NaUS4 (R-3m)

NaUS4 was built from NaUO4 (R-3m) by replacing O by S.

How was it computed?
Structure relaxed by PBEsol in the program VASP. Relaxed separately: the hybrid HSE06 (our DFT code), the machine-learned potential SevenNet-l3i5 and r2SCAN (our DFT code).

Computing times, on virtual CPUs of a shared AMD EPYC server
Method | k-points | One run
PBEsol (VASP) | 9×9×9 | not given
r2SCAN (our DFT code) | 9×9×9 | 29 s on 1 CPU
MS-PBEl (VASP) | 9×9×9 | not given
HSE06 (our DFT code) | 7×7×7 | 2.9 min on 4 CPUs
SevenNet-l3i5 | n/a | under 1 s on 1 CPU
One run is the wall time to compute the 6-atom cell from scratch, at fixed geometry with those k-points, plus any analysis of its bands, orbitals and charges, which differs between methods.

A machine-learned potential finds that this structure, once disturbed, distorts and gains at least 107 meV per atom. The formation energy's elemental references include the S8 molecule. Spin-orbit coupling is left out of the properties listed below, though it is strong in a 5f shell. Spin-orbit coupling splits 5f bands by about 1 eV, so the gaps, masses and densities of states of a method without it are rough. HSE06 tends to make a metal's bands too wide and its moments too large, so a GGA is often nearer to measurement. The density of states is a broadened average over interpolated bands, and can be 20% or more from the value at the Fermi level itself.

Where are the atoms?
The crystal is trigonal (R-3m). Its primitive cell in extended XYZ format, in Å:
6
Lattice="-4.7151 0 0 2.3575 -4.0834 0 2.3575 1.3611 6.8367" pbc="T T T"
S 0 -2.722 4.432
S 0 0 2.404
S 2.358 -1.361 6.79
S -2.358 -1.361 0.046
Na 2.358 -1.361 3.418
U 0 0 0

What does the calculation predict?
Formation energy (eV/atom): PBEsol gives −0.868, HSE06 gives −0.951, SevenNet-l3i5 gives −0.926, r2SCAN gives −1.035
Volume per atom (Å³): PBEsol gives 21.94, HSE06 gives 23.14, SevenNet-l3i5 gives 22.90, r2SCAN gives 23.07
Density of states at E_F (states/eV per atom): PBEsol gives 0.70, HSE06 gives 0.60, r2SCAN gives 0.73
Highest phonon at Γ (cm⁻¹): PBEsol gives 356, SevenNet-l3i5 gives 321

It has no band gap in PBEsol, and the states at the Fermi level are mainly S p. It has none in HSE06 either.

What is known of its stability?
At 0 K, PBEsol finds no imaginary vibration at the zone centre, though r2SCAN finds it unstable against strain.